Relaxed structures: WMo2GeSi5

A uniaxial stress strained WMo2GeSi5 along [010]. Positive strain is tensile. Indices refer to the conventional cell of the ordered crystal (Cm). The atoms and the rest of the lattice relaxed, so that the only stress is the imposed one.

WMo2GeSi5 (Cm), -1.2% uniaxial strain along [010], relaxed in r2SCAN (VASP):
{"group": "Cm", "cell": {"a": 12.078, "b": 4.511, "c": 4.558, "beta": 100.73}, "sites": [["Ge", "2a", 0.4442, 0, 0.222], ["Mo", "2a", 0.1685, 0.5, 0.3338], ["Mo", "2a", 0.3313, 0, 0.6668], ["Si", "2a", 0.0579, 0.5, 0.7829], ["Si", "2a", 0.1123, 0, 0.5514], ["Si", "2a", 0.2195, 0, 0.1113], ["Si", "2a", 0.2787, 0.5, 0.8865], ["Si", "2a", 0.3869, 0.5, 0.4508], ["W", "2a", 0.0009, 0, 0.9945]]}

WMo2GeSi5 (Cm), -1.2% uniaxial strain along [010], relaxed in PBEsol (VASP):
{"group": "Cm", "cell": {"a": 12.057, "b": 4.493, "c": 4.556, "beta": 100.96}, "sites": [["Ge", "2a", 0.0558, 0.5, 0.7776], ["Mo", "2a", 0.1687, 0.5, 0.3331], ["Mo", "2a", 0.3315, 0, 0.6662], ["Si", "2a", 0.1132, 0, 0.5496], ["Si", "2a", 0.2215, 0, 0.1133], ["Si", "2a", 0.2802, 0.5, 0.8887], ["Si", "2a", 0.3877, 0.5, 0.4483], ["Si", "2a", 0.4422, 0, 0.2177], ["W", "2a", 0.4992, 0.5, 0.0054]]}

WMo2GeSi5 (Cm), -2.4% uniaxial strain along [010], relaxed in r2SCAN (VASP):
{"group": "Cm", "cell": {"a": 12.1, "b": 4.456, "c": 4.567, "beta": 100.78}, "sites": [["Ge", "2a", 0.4441, 0, 0.2223], ["Mo", "2a", 0.1685, 0.5, 0.3338], ["Mo", "2a", 0.3313, 0, 0.667], ["Si", "2a", 0.0581, 0.5, 0.7827], ["Si", "2a", 0.1123, 0, 0.5516], ["Si", "2a", 0.2194, 0, 0.1109], ["Si", "2a", 0.2786, 0.5, 0.8867], ["Si", "2a", 0.3868, 0.5, 0.451], ["W", "2a", 0.001, 0, 0.9941]]}

WMo2GeSi5 (Cm), -2.4% uniaxial strain along [010], relaxed in PBEsol (VASP):
{"group": "Cm", "cell": {"a": 12.079, "b": 4.439, "c": 4.566, "beta": 101.01}, "sites": [["Ge", "2a", 0.0559, 0.5, 0.7773], ["Mo", "2a", 0.1687, 0.5, 0.3328], ["Mo", "2a", 0.3315, 0, 0.6663], ["Si", "2a", 0.1132, 0, 0.5495], ["Si", "2a", 0.2215, 0, 0.113], ["Si", "2a", 0.2803, 0.5, 0.8891], ["Si", "2a", 0.3877, 0.5, 0.4481], ["Si", "2a", 0.4421, 0, 0.2179], ["W", "2a", 0.4991, 0.5, 0.0059]]}

WMo2GeSi5 (Cm), -3.6% uniaxial strain along [010], relaxed in r2SCAN (VASP):
{"group": "Cm", "cell": {"a": 12.123, "b": 4.401, "c": 4.578, "beta": 100.84}, "sites": [["Ge", "2a", 0.4439, 0, 0.2226], ["Mo", "2a", 0.1685, 0.5, 0.3337], ["Mo", "2a", 0.3312, 0, 0.6673], ["Si", "2a", 0.0582, 0.5, 0.7825], ["Si", "2a", 0.1122, 0, 0.5518], ["Si", "2a", 0.2194, 0, 0.1104], ["Si", "2a", 0.2786, 0.5, 0.8871], ["Si", "2a", 0.3868, 0.5, 0.4511], ["W", "2a", 0.001, 0, 0.9936]]}

WMo2GeSi5 (Cm), -3.6% uniaxial strain along [010], relaxed in PBEsol (VASP):
{"group": "Cm", "cell": {"a": 12.104, "b": 4.384, "c": 4.578, "beta": 101.1}, "sites": [["Ge", "2a", 0.056, 0.5, 0.7769], ["Mo", "2a", 0.1687, 0.5, 0.3325], ["Mo", "2a", 0.3315, 0, 0.6664], ["Si", "2a", 0.1132, 0, 0.5494], ["Si", "2a", 0.2216, 0, 0.1127], ["Si", "2a", 0.2803, 0.5, 0.8896], ["Si", "2a", 0.3878, 0.5, 0.448], ["Si", "2a", 0.4419, 0, 0.2181], ["W", "2a", 0.499, 0.5, 0.0064]]}

WMo2GeSi5 (Cm), -3.6% uniaxial strain along [010], other dimensions held, relaxed in r2SCAN (VASP):
{"group": "Cm", "cell": {"a": 12.059, "b": 4.401, "c": 4.55, "beta": 100.7}, "sites": [["Ge", "2a", 0.4439, 0, 0.2228], ["Mo", "2a", 0.1684, 0.5, 0.3337], ["Mo", "2a", 0.3313, 0, 0.6673], ["Si", "2a", 0.0582, 0.5, 0.7821], ["Si", "2a", 0.1121, 0, 0.5521], ["Si", "2a", 0.2195, 0, 0.1103], ["Si", "2a", 0.2785, 0.5, 0.8873], ["Si", "2a", 0.3869, 0.5, 0.4505], ["W", "2a", 0.001, 0, 0.994]]}

WMo2GeSi5 (Cm), -3.6% uniaxial strain along [010], other dimensions held, relaxed in PBEsol (VASP):
{"group": "Cm", "cell": {"a": 12.035, "b": 4.384, "c": 4.547, "beta": 100.93}, "sites": [["Ge", "2a", 0.0561, 0.5, 0.7767], ["Mo", "2a", 0.1687, 0.5, 0.3326], ["Mo", "2a", 0.3316, 0, 0.6663], ["Si", "2a", 0.1131, 0, 0.55], ["Si", "2a", 0.2217, 0, 0.1125], ["Si", "2a", 0.2801, 0.5, 0.8897], ["Si", "2a", 0.3879, 0.5, 0.4477], ["Si", "2a", 0.4419, 0, 0.2186], ["W", "2a", 0.4991, 0.5, 0.006]]}
